Ru3Ir2Cu2Al3 (Cm)

This crystal was modelled from Ru3Rh2Cu2Al3 (Cm; itself made from RuAl by substitution) by replacing Rh by Ir.

We optimised the atoms and lattice with plane-wave r2SCAN in VASP, keeping the symmetry. For comparison we relaxed it with PBE (VASP) and the machine-learned potential SevenNet-0.

Computing times, on virtual CPUs of a shared server
Method | k-points | One run
r2SCAN (VASP) | 8×8×6 | not given
r2SCAN (GPAW) | 8×8×6 | 7.8 min on 8 CPUs
PBE (VASP) | 8×8×6 | not given
SevenNet-0 | n/a | under 1 s on 1 CPU
One run is the wall time to compute the 10-atom cell from scratch, at fixed geometry with those k-points, plus any analysis of its bands, orbitals and charges, which differs between methods.

The density of states is a broadened average over interpolated bands, and can be 20% or more from the value at the Fermi level itself. The k-mesh alone can make changes of about 3% in the density of states, so its trend here is hardly resolved.

Monoclinic, Cm (No. 8), with a = 12.612 Å, b = 4.205 Å, c = 5.132 Å, β = 105.9°
Al 2a (0.4005, 0, 0.605), 2a (0.7997, 0, 0.199), 2a (0.1990, 0, 0.798)
Cu 2a (0.9982, 0, 0.000), 2a (0.6002, 0, 0.398)
Ru 2a (0.9984, 0, 0.496), 2a (0.4026, 0, 0.106), 2a (0.8002, 0, 0.700)
Ir 2a (0.2011, 0, 0.300), 2a (0.5999, 0, 0.897)

Property | r2SCAN | PBE | SevenNet-0
Formation energy (eV/atom) | −0.387 | −0.327 | −0.334
Volume per atom (Å³) | 13.09 | 13.40 | 13.61
Bulk modulus (GPa) | n/a | n/a | 208
Density of states within 0.4 eV of E_F (states/eV per atom) | 0.81 | 0.89 | n/a

It has no band gap in r2SCAN, and the states at the Fermi level are mainly Ru d and Ir d.

At 0 K, SevenNet-0 finds it unstable, with imaginary vibration in a supercell of 80 atoms (down to 31i cm⁻¹).